Monoclinic Nb3TeSe5 from first principles

This crystal was derived from NbTe2 (C2/m) by replacing 83.3% of the Te by Se in an ordered pattern.

We optimised the atoms and lattice with plane-wave PBE+D3(BJ) in GPAW, keeping the symmetry.

Computing times, on virtual CPUs of a shared server
Method | k-points | One run
PBE+D3(BJ) (GPAW) | 9×9×4 | 2.2 min on 8 CPUs
One run is the wall time to compute the 9-atom cell from scratch, at fixed geometry with those k-points, plus any analysis of its bands, orbitals and charges, which differs between methods.

The density of states is a broadened average over interpolated bands, and can be 20% or more from the value at the Fermi level itself.

The crystal is monoclinic (Cm). Its primitive cell in extended XYZ format, in Å:
9
Lattice="0 -3.4237 0 -6.7823 1.7118 -0.1854 2.9501 0 -8.2057" pbc="T T T"
Nb -6.719 -1.712 -0.203
Nb -2.768 0 -5.979
Nb -1.009 -1.712 -2.434
Se -1.787 0 -8.273
Se -1.929 -1.712 -0.125
Se -0.942 -1.712 -5.164
Se 0.847 0 -2.561
Se -4.657 -1.712 -5.886
Te -3.146 0 -3.125

Property | PBE+D3(BJ)
Formation energy (eV/atom) | −0.793
Volume per atom (Å³) | 21.38
Density of states within 0.4 eV of E_F (states/eV per atom) | 0.38

It has no band gap in PBE+D3(BJ), and the states at the Fermi level are mainly Nb d and Se p.